Cs2Y2Hg2Se5S (Amm2)

Cs2Y2Hg2Se5S was modelled from CsYHgSe3 (Cmcm) by replacing 16.7% of the Se by S in an ordered pattern.

Structure relaxed by r2SCAN in the program VASP. Also run on that structure: the hybrid PBE0@PBE (GPAW). Relaxed separately: PBEsol (VASP).

Computing times, on virtual CPUs of a shared AMD EPYC server
Method | k-points | One run
r2SCAN (VASP) | 7×7×3 | not given
r2SCAN (GPAW) | 7×7×3 | 9.5 min on 8 CPUs
PBEsol (VASP) | 7×7×3 | not given
MS2 (GPAW) | 7×7×3 | 12 min on 8 CPUs
PBE0@PBE (GPAW) | 4×4×2 | 8.8 min on 6 CPUs
One run is the wall time to compute the 12-atom cell from scratch, at fixed geometry with those k-points, plus any analysis of its bands, orbitals and charges, which differs between methods.

Spin-orbit coupling is left out of the properties listed below, though the crystal holds Hg. The formation energy's elemental references include the S8 molecule.

The crystal is orthorhombic, Amm2 (No. 38), with a = 11.006 Å, b = 4.261 Å, c = 16.038 Å. Its sites are S 2a (0, 0, 0.9485); Se 2b (1/2, 0, 0.0566), 4c (0.2883, 0, 0.3772), 4c (0.2121, 0, 0.6190); Y 4c (0.2443, 0, 0.9970); Cs 2a (0, 0, 0.2637), 2b (1/2, 0, 0.7421); Hg 2a (0, 0, 0.5516), 2b (1/2, 0, 0.4511). Y has 1 S at 2.80 and 5 Se at 2.91 to 2.97 Å.

Property | Method and value
Band gap (eV) | r2SCAN gives 1.91, PBE0@PBE gives 3.07, PBEsol gives 1.43
Formation energy (eV/atom) | r2SCAN gives −1.470, PBEsol gives −1.274
Volume per atom (Å³) | r2SCAN gives 31.34, PBEsol gives 29.85
Harmonic-mean electron mass (m_e) | r2SCAN gives 0.293, PBEsol gives 0.232
Harmonic-mean hole mass (m_e) | r2SCAN gives 0.55, PBEsol gives 0.44

In r2SCAN the gap is direct; the valence edge is mainly Se p; the conduction edge is mainly Hg s and Se p.

At 0 K, the machine-learned potential MACE-MPA-0 finds no imaginary vibration in a supercell of 24 atoms.